Tetragonal W5Sb4 from first principles

W5Sb4 was modelled from Cr5P4 (I4/m) by replacing Cr by W, then replacing P by Sb.

Method
r2SCAN: meta-GGA DFT (VASP), gave the structure
PBEsol: plane-wave DFT (VASP), relaxed for itself
PET-OMAD-S: machine-learned potential, relaxed for itself

Computing times, on virtual CPUs of a shared Intel Xeon server
Method | k-points | One run
r2SCAN (VASP) | 10×10×10 | not given
r2SCAN (GPAW) | 10×10×10 | 16 min on 8 CPUs
PBEsol (VASP) | 10×10×10 | not given
TASK (VASP) | 10×10×10 | not given
PET-OMAD-S | n/a | under 1 s on 1 CPU
One run is the wall time to compute the 9-atom cell from scratch, at fixed geometry with those k-points, plus any analysis of its bands, orbitals and charges, which differs between methods.

The cell's proportions changed by 23% as it relaxed. The density of states is a broadened average over interpolated bands, and can be 20% or more from the value at the Fermi level itself.

Structure
data_W5Sb4
_symmetry_space_group_name_H-M 'I4/m'
_symmetry_Int_Tables_number 87
_cell_length_a 9.715
_cell_length_b 9.715
_cell_length_c 4.104
_cell_angle_alpha 90
_cell_angle_beta 90
_cell_angle_gamma 90
loop_
_atom_site_label
_atom_site_fract_x
_atom_site_fract_y
_atom_site_fract_z
Sb1 0.0674 0.288 0
W1 0 0 0
W2 0.3337 0.4039 0

Properties
Formation energy (eV/atom): r2SCAN gives 0.340, PBEsol gives 0.318, PET-OMAD-S gives 0.324
Volume per atom (Å³): r2SCAN gives 21.52, PBEsol gives 20.53, PET-OMAD-S gives 20.69
Density of states at E_F (states/eV per atom): r2SCAN gives 0.60, PBEsol gives 0.58

It has no band gap in r2SCAN, and the states at the Fermi level are mainly W d.

Stability
At 0 K, PET-OMAD-S finds almost no stiffness against one strain. In r2SCAN it is unstable against its elements.